Relaxed structures: YAgS2

In YAgS2, every S atom was replaced by Se or Te. Each began in the structure of YAgS2, and the atoms and the lattice relaxed within its symmetry.

YAgS2 (C2), relaxed in vdW-DF-cx (SIESTA):
{"group": "C2", "cell": {"a": 6.818, "b": 4.012, "c": 6.416, "beta": 100.73}, "sites": [["Ag", "2a", 0, 0.9901, 0], ["S", "4c", 0.2048, 0.7478, 0.7338], ["Y", "2b", 0, 0.2517, 0.5]]}

YAgSe2 (C2), relaxed in PBEsol (Quantum ESPRESSO):
{"group": "C2", "cell": {"a": 7.0, "b": 4.174, "c": 6.58, "beta": 98.25}, "sites": [["Ag", "2a", 0, 0.0484, 0], ["Se", "4c", 0.1944, 0.7284, 0.7416], ["Y", "2b", 0, 0.2321, 0.5]]}

YAgSe2 (C2), relaxed in vdW-DF-cx (SIESTA):
{"group": "C2", "cell": {"a": 7.055, "b": 4.125, "c": 6.667, "beta": 96.65}, "sites": [["Ag", "2a", 0, 0.075, 0], ["Se", "4c", 0.1897, 0.7196, 0.7399], ["Y", "2b", 0, 0.2231, 0.5]]}

YAgTe2 (started in C2/m), relaxed in PBEsol (Quantum ESPRESSO) (doubtful: it relaxed to a cell whose proportions differ from the given one's by over 8%):
{"group": "P-3m1", "cell": {"a": 4.284, "c": 6.865}, "sites": [["Ag", "1a", 0, 0, 0], ["Te", "2d", "1/3", "2/3", 0.7615], ["Y", "1b", 0, 0, 0.5]]}

YAgTe2 (started in C2/m), relaxed in vdW-DF-cx (SIESTA):
{"group": "P-3m1", "cell": {"a": 4.309, "c": 6.892}, "sites": [["Ag", "1a", 0, 0, 0], ["Te", "2d", "1/3", "2/3", 0.7589], ["Y", "1b", 0, 0, 0.5]]}

YAgSe2 (C2), held on the lattice of YAgS2, relaxed in r2SCAN (VASP):
{"group": "C2", "cell": {"a": 6.832, "b": 4.067, "c": 6.501, "beta": 100.72}, "sites": [["Ag", "2a", 0, 0.0069, 0], ["Se", "4c", 0.203, 0.743, 0.7416], ["Y", "2b", 0, 0.2444, 0.5]]}

YAgSe2 (C2), held on the lattice of YAgS2, relaxed in PBEsol (Quantum ESPRESSO):
{"group": "C2", "cell": {"a": 6.752, "b": 4.047, "c": 6.32, "beta": 100.59}, "sites": [["Ag", "2a", 0, 0.0233, 0], ["Se", "4c", 0.1991, 0.7376, 0.7444], ["Y", "2b", 0, 0.2389, 0.5]]}

YAgSe2 (C2), held on the lattice of YAgS2, relaxed in vdW-DF-cx (SIESTA):
{"group": "C2", "cell": {"a": 6.817, "b": 4.012, "c": 6.416, "beta": 100.71}, "sites": [["Ag", "2a", 0, 0.0095, 0], ["Se", "4c", 0.2027, 0.7421, 0.7414], ["Y", "2b", 0, 0.2435, 0.5]]}
